Relaxed structures: WHfS2Te2

Biaxial strain was applied to WHfS2Te2 in the (0001) plane. Positive strain is tensile. Indices refer to the conventional cell of the ordered crystal (P-6m2). The atoms and the rest of the lattice relaxed, so that the only stress is the imposed one.

WHfS2Te2 (P-6m2), relaxed in rev-vdW-DF2 (Quantum ESPRESSO):
{"group": "P-6m2", "cell": {"a": 3.527, "c": 13.067}, "sites": [["Hf", "1e", "2/3", "1/3", 0], ["S", "2h", "1/3", "2/3", 0.1196], ["Te", "2i", "2/3", "1/3", 0.3594], ["W", "1d", "1/3", "2/3", 0.5]]}

WHfS2Te2 (P-6m2), -2% biaxial strain in the (0001) plane, relaxed in rev-vdW-DF2 (Quantum ESPRESSO):
{"group": "P-6m2", "cell": {"a": 3.455, "c": 13.24}, "sites": [["Hf", "1e", "2/3", "1/3", 0], ["S", "2h", "1/3", "2/3", 0.1195], ["Te", "2i", "2/3", "1/3", 0.3587], ["W", "1d", "1/3", "2/3", 0.5]]}

WHfS2Te2 (P-6m2), -3% biaxial strain in the (0001) plane, relaxed in rev-vdW-DF2 (Quantum ESPRESSO) (doubtful):
{"group": "P-6m2", "cell": {"a": 3.42, "c": 13.303}, "sites": [["Hf", "1e", "2/3", "1/3", 0], ["S", "2h", "1/3", "2/3", 0.1197], ["Te", "2i", "2/3", "1/3", 0.3581], ["W", "1d", "1/3", "2/3", 0.5]]}

WHfS2Te2 (P-6m2), -3% biaxial strain in the (0001) plane, other dimensions held, relaxed in rev-vdW-DF2 (Quantum ESPRESSO) (doubtful):
{"group": "P-6m2", "cell": {"a": 3.42, "c": 13.09}, "sites": [["Hf", "1e", "2/3", "1/3", 0], ["S", "2h", "1/3", "2/3", 0.1215], ["Te", "2i", "2/3", "1/3", 0.356], ["W", "1d", "1/3", "2/3", 0.5]]}
